Relaxed structures: HfZrN2

One point defect at a time was put into HfZrN2: Zr vacancy; Hf-on-Zr antisite. The perfect cell has 32 atoms. Its lattice was held, and the atoms relaxed.

A neutral Zr vacancy in HfZrN2 (P4/nmm), 32-atom cell, relaxed in PBEsol (VASP):
{"group": "I4mm", "cell": {"a": 6.393, "c": 18.108}, "sites": [["Hf", "2a", 0, 0, 0.1843], ["Hf", "2a", 0, 0, 0.6897], ["Hf", "4b", 0, 0.5, 0.1872], ["Hf", "8c", 0.2453, 0.2453, 0.3163], ["N", "2a", 0, 0, 0.062], ["N", "2a", 0, 0, 0.3073], ["N", "2a", 0, 0, 0.5686], ["N", "2a", 0, 0, 0.8131], ["N", "4b", 0, 0.5, 0.0639], ["N", "4b", 0, 0.5, 0.3112], ["N", "8c", 0.245, 0.245, 0.9354], ["N", "8c", 0.2495, 0.2495, 0.6892], ["Zr", "2a", 0, 0, 0.9388], ["Zr", "4b", 0, 0.5, 0.4376], ["Zr", "8c", 0.2466, 0.2466, 0.5587]]}

A neutral Hf-on-Zr antisite in HfZrN2 (P4/nmm), 32-atom cell, relaxed in PBEsol (VASP):
{"group": "I4mm", "cell": {"a": 6.393, "c": 18.108}, "sites": [["Hf", "2a", 0, 0, 0.1872], ["Hf", "2a", 0, 0, 0.4381], ["Hf", "2a", 0, 0, 0.6868], ["Hf", "4b", 0, 0.5, 0.187], ["Hf", "8c", 0.2491, 0.2491, 0.8129], ["N", "2a", 0, 0, 0.0646], ["N", "2a", 0, 0, 0.3127], ["N", "2a", 0, 0, 0.5621], ["N", "2a", 0, 0, 0.8107], ["N", "4b", 0, 0.5, 0.0643], ["N", "4b", 0, 0.5, 0.3109], ["N", "8c", 0.2462, 0.2462, 0.4358], ["N", "8c", 0.2498, 0.2498, 0.1891], ["Zr", "2a", 0, 0, 0.938], ["Zr", "4b", 0, 0.5, 0.4381], ["Zr", "8c", 0.2495, 0.2495, 0.062]]}
